Relaxed structures: Ca2AgAl7

In Ca2AgAl7, one Al atom in 21 (site 4 of 5) was replaced by Zn, Cd or Sn. All runs used one cell of 30 atoms, in which the atoms and the lattice relaxed.

Ca2AgAl7 (C222), relaxed in PBEsol:
{"group": "C222", "cell": {"a": 5.974, "b": 5.989, "c": 11.389}, "sites": [["Ag", "2a", 0, 0, 0], ["Al", "2b", 0, 0.5, 0], ["Al", "2c", 0, 0.5, 0.5], ["Al", "2d", 0, 0, 0.5], ["Al", "4k", 0.25, 0.25, 0.6411], ["Al", "4k", 0.25, 0.25, 0.8642], ["Ca", "4k", 0.25, 0.25, 0.2469]]}

Ca2AgAl7 (C222), relaxed in HSE06:
{"group": "C222", "cell": {"a": 6.04, "b": 6.055, "c": 11.429}, "sites": [["Ag", "2a", 0, 0, 0], ["Al", "2b", 0, 0.5, 0], ["Al", "2c", 0, 0.5, 0.5], ["Al", "2d", 0, 0, 0.5], ["Al", "4k", 0.25, 0.25, 0.6399], ["Al", "4k", 0.25, 0.25, 0.8639], ["Ca", "4k", 0.25, 0.25, 0.247]]}

Zn substituting for Al (site 4 of 5) in Ca2AgAl7 (C222), 1 in 21, relaxed in PBEsol:
30
Lattice="4.1975 4.1948 0 -8.4131 4.213 0 0 0 11.428" pbc="T T T"
Ag -4.21 4.207 0.002
Al -6.313 4.214 1.554
Al -2.106 4.2 1.554
Al 2.096 4.198 1.557
Ca -4.206 2.107 2.824
Ca -0.003 2.1 2.806
Ca -4.213 6.306 2.824
Al -6.33 4.227 4.102
Al -2.089 4.187 4.102
Al 2.096 4.198 4.11
Al -4.21 4.207 5.701
Al -2.111 6.304 5.704
Al -0.005 0.044 5.757
Al -2.059 2.099 5.757
Al 2.053 2.102 5.757
Al -0.001 4.157 5.757
Al -4.206 2.107 7.325
Zn -0.003 2.1 7.339
Al -4.213 6.307 7.325
Ca -6.326 4.224 8.603
Ca -2.093 4.19 8.603
Ca 2.096 4.198 8.583
Al -0.003 2.1 9.795
Al -4.2 2.104 9.875
Al -4.219 6.31 9.875
Ag 0 0.02 11.417
Al -2.076 2.101 11.412
Al 2.07 2.1 11.412
Ag -0.006 4.181 11.417
Al -2.111 6.304 11.425

Zn substituting for Al (site 4 of 5) in Ca2AgAl7 (C222), 1 in 21, relaxed in HSE06:
30
Lattice="4.2421 4.2392 0 -8.506 4.261 0 0 0 11.4914" pbc="T T T"
Al 2.117 4.243 1.564
Al -6.379 4.257 1.564
Al -2.134 4.25 1.564
Ca -4.25 2.129 2.83
Ca -0.004 2.123 2.808
Ca -4.264 6.379 2.83
Al -2.119 4.239 4.132
Al 2.117 4.243 4.136
Al -6.394 4.269 4.132
Al -4.257 4.254 5.736
Al -2.136 6.373 5.739
Al -0.004 0.04 5.773
Al -2.087 2.123 5.775
Al 2.079 2.124 5.775
Al -0.003 4.207 5.773
Zn -0.004 2.123 7.384
Al -4.266 6.382 7.353
Al -0.006 6.365 7.353
Ca -2.118 4.236 8.663
Ca 2.117 4.243 8.651
Ca -6.395 4.272 8.663
Al -0.004 2.123 9.876
Al -4.264 6.38 9.926
Al -0.007 6.366 9.926
Ag 0.002 0.012 11.488
Al -2.11 2.127 11.482
Al 2.102 2.12 11.482
Ag -0.009 4.234 11.488
Ag -4.257 4.254 11.49
Al -2.136 6.373 11.486

Cd substituting for Al (site 4 of 5) in Ca2AgAl7 (C222), 1 in 21, relaxed in PBEsol:
30
Lattice="4.2093 4.2077 0 -8.4444 4.2334 0 0 0 11.5095" pbc="T T T"
Al -2.124 2.124 0.014
Ag -0.019 4.228 0.019
Al -6.329 6.326 0.014
Ag -4.224 8.43 0.019
Al -6.321 4.215 1.566
Al -2.132 4.235 1.566
Al 2.1 4.212 1.556
Ca -0.004 2.108 2.815
Ca -4.242 6.341 2.827
Ca -0.002 6.316 2.827
Al -6.327 4.219 4.116
Al -2.126 4.231 4.116
Al 2.1 4.212 4.103
Al -2.137 2.112 5.72
Al -0.008 4.24 5.719
Al -6.316 6.337 5.72
Al -4.235 8.417 5.719
Al -4.226 4.225 5.755
Al -2.122 6.329 5.756
Cd -0.004 2.108 7.406
Al -4.237 6.34 7.382
Al -0.007 6.317 7.382
Ca -6.334 4.229 8.705
Ca -2.119 4.221 8.705
Ca 2.1 4.212 8.733
Al -4.233 6.338 9.944
Al -0.011 6.319 9.944
Al -0.004 2.108 9.986
Ag -4.226 4.225 11.5
Al -2.122 6.329 11.5

Cd substituting for Al (site 4 of 5) in Ca2AgAl7 (C222), 1 in 21, relaxed in HSE06:
30
Lattice="4.2535 4.2524 0 -8.5379 4.2832 0 0 0 11.5664" pbc="T T T"
Al -2.151 2.148 0.018
Ag -0.022 4.278 0.025
Al -6.398 6.398 0.018
Ag -4.273 8.52 0.025
Al -6.389 4.262 1.574
Al -2.159 4.284 1.574
Al 2.122 4.258 1.566
Ca -0.005 2.131 2.818
Ca -4.292 6.414 2.831
Ca -0.002 6.384 2.831
Al -6.395 4.265 4.144
Al -2.153 4.281 4.144
Al 2.122 4.258 4.132
Al -2.168 2.138 5.74
Al -0.012 4.294 5.739
Al -6.38 6.408 5.74
Al -4.283 8.504 5.739
Al -4.274 4.273 5.784
Al -2.147 6.399 5.785
Cd -0.005 2.131 7.438
Al -4.287 6.412 7.406
Al -0.008 6.386 7.406
Ca -6.406 4.279 8.759
Ca -2.143 4.267 8.759
Ca 2.122 4.258 8.79
Al -0.005 2.131 10.049
Al -4.281 6.41 9.993
Al -0.013 6.388 9.993
Ag -4.274 4.273 11.554
Al -2.147 6.399 11.555

Sn substituting for Al (site 4 of 5) in Ca2AgAl7 (C222), 1 in 21, relaxed in PBEsol:
30
Lattice="4.2657 4.2681 0 -8.5263 4.263 0 0 0 11.3787" pbc="T T T"
Al -2.182 2.137 0.016
Ag -4.262 4.265 0.001
Ag 0.002 4.306 0.012
Al -6.342 6.392 0.016
Al -2.129 6.399 0.005
Ag -4.261 8.492 0.012
Al -6.397 4.262 1.534
Al -2.128 4.267 1.534
Al 2.134 4.267 1.532
Ca -4.27 2.137 2.767
Ca 0.001 2.133 2.802
Ca -4.255 6.392 2.767
Al -6.379 4.25 4.076
Al -2.146 4.279 4.076
Al 2.134 4.267 4.076
Al -2.217 2.142 5.628
Al -0.008 4.351 5.628
Al -6.308 6.388 5.628
Al -4.251 8.447 5.628
Al -4.262 4.265 5.696
Al -2.129 6.399 5.691
Al -4.271 2.138 7.299
Sn 0.001 2.133 7.304
Al -4.254 6.391 7.299
Ca -6.378 4.25 8.61
Ca -2.146 4.28 8.61
Ca 2.134 4.267 8.658
Al -4.278 2.14 9.835
Al -4.247 6.39 9.835
Al 0.001 2.133 9.969

Sn substituting for Al (site 4 of 5) in Ca2AgAl7 (C222), 1 in 21, relaxed in HSE06:
30
Lattice="4.3177 4.3213 0 -8.6232 4.3092 0 0 0 11.4077" pbc="T T T"
Al -2.2 2.159 0.014
Ag 0.007 4.355 0.008
Al -6.419 6.467 0.014
Al -2.151 6.474 0.003
Ag -4.308 8.593 0.008
Al -6.47 4.311 1.536
Al -2.149 4.315 1.536
Al 2.161 4.319 1.539
Ca -4.319 2.161 2.764
Ca 0.002 2.159 2.808
Ca -4.3 6.466 2.764
Al -6.452 4.299 4.098
Al -2.167 4.328 4.098
Al 2.161 4.319 4.103
Al -2.246 2.169 5.647
Al -0.009 4.406 5.648
Al -6.373 6.457 5.647
Al -4.293 8.541 5.648
Al -4.31 4.313 5.711
Al -2.151 6.474 5.705
Al -4.323 2.164 7.308
Sn 0.002 2.159 7.303
Al -4.296 6.462 7.308
Ca -6.45 4.297 8.64
Ca -2.169 4.33 8.64
Ca 2.161 4.319 8.684
Al -4.324 2.161 9.862
Al -4.295 6.465 9.862
Al 0.002 2.159 9.988
Ag -4.31 4.313 11.407
